Relaxed structures: TaZnAl2

The crystal structure of TaZnAl2 was changed from I4/mmm to I-4m2 or P4/mmm. The composition was held, and the atoms and the lattice relaxed within each structure's symmetry.

TaZnAl2 (I4/mmm), relaxed in PBEsol (our DFT code):
{"group": "I4/mmm", "cell": {"a": 3.799, "c": 8.585}, "sites": [["Al", "4d", 0, 0.5, 0.25], ["Ta", "2a", 0, 0, 0], ["Zn", "2b", 0, 0, 0.5]]}

TaZnAl2 (I4/mmm), relaxed in BLYP (VASP):
{"group": "I4/mmm", "cell": {"a": 3.887, "c": 8.784}, "sites": [["Al", "4d", 0, 0.5, 0.25], ["Ta", "2a", 0, 0, 0], ["Zn", "2b", 0, 0, 0.5]]}

TaZnAl2 (I4/mmm), relaxed in vdW-DF3-opt2 (Quantum ESPRESSO):
{"group": "I4/mmm", "cell": {"a": 3.809, "c": 8.621}, "sites": [["Al", "4d", 0, 0.5, 0.25], ["Ta", "2a", 0, 0, 0], ["Zn", "2b", 0, 0, 0.5]]}

TaZnAl2 (I4/mmm), relaxed in MS2 (GPAW):
{"group": "I4/mmm", "cell": {"a": 3.798, "c": 8.596}, "sites": [["Al", "4d", 0, 0.5, 0.25], ["Ta", "2a", 0, 0, 0], ["Zn", "2b", 0, 0, 0.5]]}

TaZnAl2 (I4/mmm), relaxed in HSE06 (our DFT code):
{"group": "I4/mmm", "cell": {"a": 3.82, "c": 8.636}, "sites": [["Al", "4d", 0, 0.5, 0.25], ["Ta", "2a", 0, 0, 0], ["Zn", "2b", 0, 0, 0.5]]}

TaZnAl2 (I4/mmm), relaxed in HSE12s (our DFT code):
{"group": "I4/mmm", "cell": {"a": 3.822, "c": 8.63}, "sites": [["Al", "4d", 0, 0.5, 0.25], ["Ta", "2a", 0, 0, 0], ["Zn", "2b", 0, 0, 0.5]]}

TaZnAl2 (I4/mmm), relaxed in WC (SIESTA):
{"group": "I4/mmm", "cell": {"a": 3.809, "c": 8.543}, "sites": [["Al", "4d", 0, 0.5, 0.25], ["Ta", "2a", 0, 0, 0], ["Zn", "2b", 0, 0, 0.5]]}

TaZnAl2 (I-4m2), relaxed in PBEsol (our DFT code):
{"group": "I-4m2", "cell": {"a": 3.757, "c": 8.696}, "sites": [["Al", "2b", 0, 0, 0.5], ["Al", "2c", 0, 0.5, 0.25], ["Ta", "2a", 0, 0, 0], ["Zn", "2d", 0, 0.5, 0.75]]}

TaZnAl2 (I-4m2), relaxed in HSE06 (our DFT code):
{"group": "I-4m2", "cell": {"a": 3.77, "c": 8.804}, "sites": [["Al", "2b", 0, 0, 0.5], ["Al", "2c", 0, 0.5, 0.25], ["Ta", "2a", 0, 0, 0], ["Zn", "2d", 0, 0.5, 0.75]]}

TaZnAl2 (I-4m2), relaxed in HSE12s (our DFT code):
{"group": "I-4m2", "cell": {"a": 3.772, "c": 8.811}, "sites": [["Al", "2b", 0, 0, 0.5], ["Al", "2c", 0, 0.5, 0.25], ["Ta", "2a", 0, 0, 0], ["Zn", "2d", 0, 0.5, 0.75]]}

TaZnAl2 (I-4m2), relaxed in WC (SIESTA):
{"group": "I-4m2", "cell": {"a": 3.763, "c": 8.681}, "sites": [["Al", "2b", 0, 0, 0.5], ["Al", "2c", 0, 0.5, 0.25], ["Ta", "2a", 0, 0, 0], ["Zn", "2d", 0, 0.5, 0.75]]}

TaZnAl2 (P4/mmm), relaxed in PBEsol (our DFT code):
{"group": "P4/mmm", "cell": {"a": 3.962, "c": 3.855}, "sites": [["Al", "2e", 0, 0.5, 0.5], ["Ta", "1a", 0, 0, 0], ["Zn", "1c", 0.5, 0.5, 0]]}

TaZnAl2 (P4/mmm), relaxed in BLYP (VASP):
{"group": "P4/mmm", "cell": {"a": 4.06, "c": 3.94}, "sites": [["Al", "2e", 0, 0.5, 0.5], ["Ta", "1a", 0, 0, 0], ["Zn", "1c", 0.5, 0.5, 0]]}

TaZnAl2 (P4/mmm), relaxed in vdW-DF3-opt2 (Quantum ESPRESSO):
{"group": "P4/mmm", "cell": {"a": 3.975, "c": 3.868}, "sites": [["Al", "2e", 0, 0.5, 0.5], ["Ta", "1a", 0, 0, 0], ["Zn", "1c", 0.5, 0.5, 0]]}

TaZnAl2 (P4/mmm), relaxed in MS2 (GPAW):
{"group": "P4/mmm", "cell": {"a": 3.962, "c": 3.86}, "sites": [["Al", "2e", 0, 0.5, 0.5], ["Ta", "1a", 0, 0, 0], ["Zn", "1c", 0.5, 0.5, 0]]}

TaZnAl2 (P4/mmm), relaxed in HSE06 (our DFT code):
{"group": "P4/mmm", "cell": {"a": 3.979, "c": 3.884}, "sites": [["Al", "2e", 0, 0.5, 0.5], ["Ta", "1a", 0, 0, 0], ["Zn", "1c", 0.5, 0.5, 0]]}

TaZnAl2 (P4/mmm), relaxed in HSE12s (our DFT code):
{"group": "P4/mmm", "cell": {"a": 3.981, "c": 3.886}, "sites": [["Al", "2e", 0, 0.5, 0.5], ["Ta", "1a", 0, 0, 0], ["Zn", "1c", 0.5, 0.5, 0]]}

TaZnAl2 (P4/mmm), relaxed in WC (SIESTA):
{"group": "P4/mmm", "cell": {"a": 3.966, "c": 3.849}, "sites": [["Al", "2e", 0, 0.5, 0.5], ["Ta", "1a", 0, 0, 0], ["Zn", "1c", 0.5, 0.5, 0]]}
